Computed properties of Ba2Sc2Au2TeSe5 (Pm)

This crystal was derived from BaScAuTe3 (P21/m) by replacing 83.3% of the Te by Se in an ordered pattern.

How was it computed?
HSE06: hybrid DFT (VASP), gave the structure
r2SCAN: meta-GGA DFT (VASP), relaxed for itself
PET-MAD-S 1.6: machine-learned potential, relaxed for itself

Computing times, on virtual CPUs of a shared Intel Xeon server
Method | k-points | One run
HSE06 (VASP) | 2×3×2 | not given
r2SCAN (VASP) | 3×6×3 | not given
TASK (GPAW) | 3×6×3 | 9.8 min on 4 CPUs
N12-SX (VASP) | 2×3×2 | not given
PET-MAD-S 1.6 | n/a | under 1 s on 1 CPU
One run is the wall time to compute the 12-atom cell from scratch, at fixed geometry with those k-points, plus any analysis of its bands, orbitals and charges, which differs between methods. Semilocal runs correct the energies, forces and stresses of HSE06 (VASP) for a coarse k-mesh, and a single run's time leaves them out.

A machine-learned potential finds that this structure, once disturbed, distorts and gains at least 7 meV per atom. Spin-orbit coupling is left out of the properties listed below, though the crystal holds Te. The HSE06 k-mesh is coarse, which can put its gap about 0.1 eV off.

Where are the atoms?
The crystal is monoclinic, Pm (No. 6), with a = 8.581 Å, b = 4.160 Å, c = 9.458 Å, β = 106.6°. Its sites are Sc 1b (0.686, 1/2, 0.157), 1a (0.321, 0, 0.834); Se 1b (0.116, 1/2, 0.872), 1a (0.886, 0, 0.124), 1b (0.548, 1/2, 0.855), 1b (0.745, 1/2, 0.459), 1a (0.266, 0, 0.540); Te 1a (0.449, 0, 0.155); Ba 1b (0.190, 1/2, 0.258), 1a (0.794, 0, 0.747); Au 1b (0.093, 1/2, 0.595), 1a (0.908, 0, 0.406).

What does the calculation predict?
Band gap (eV): HSE06 gives 1.17, r2SCAN gives 0.58
Formation energy (eV/atom): HSE06 gives −1.518, r2SCAN gives −1.535, PET-MAD-S 1.6 gives −1.559
Volume per atom (Å³): HSE06 gives 26.96, r2SCAN gives 27.12, PET-MAD-S 1.6 gives 27.20
Bulk modulus (GPa): PET-MAD-S 1.6 gives 47

In HSE06 the gap is indirect; the valence edge is mainly Se p and Au d.

What is known of its stability?
At 0 K, PET-MAD-S 1.6 finds no imaginary vibration in a supercell of 24 atoms.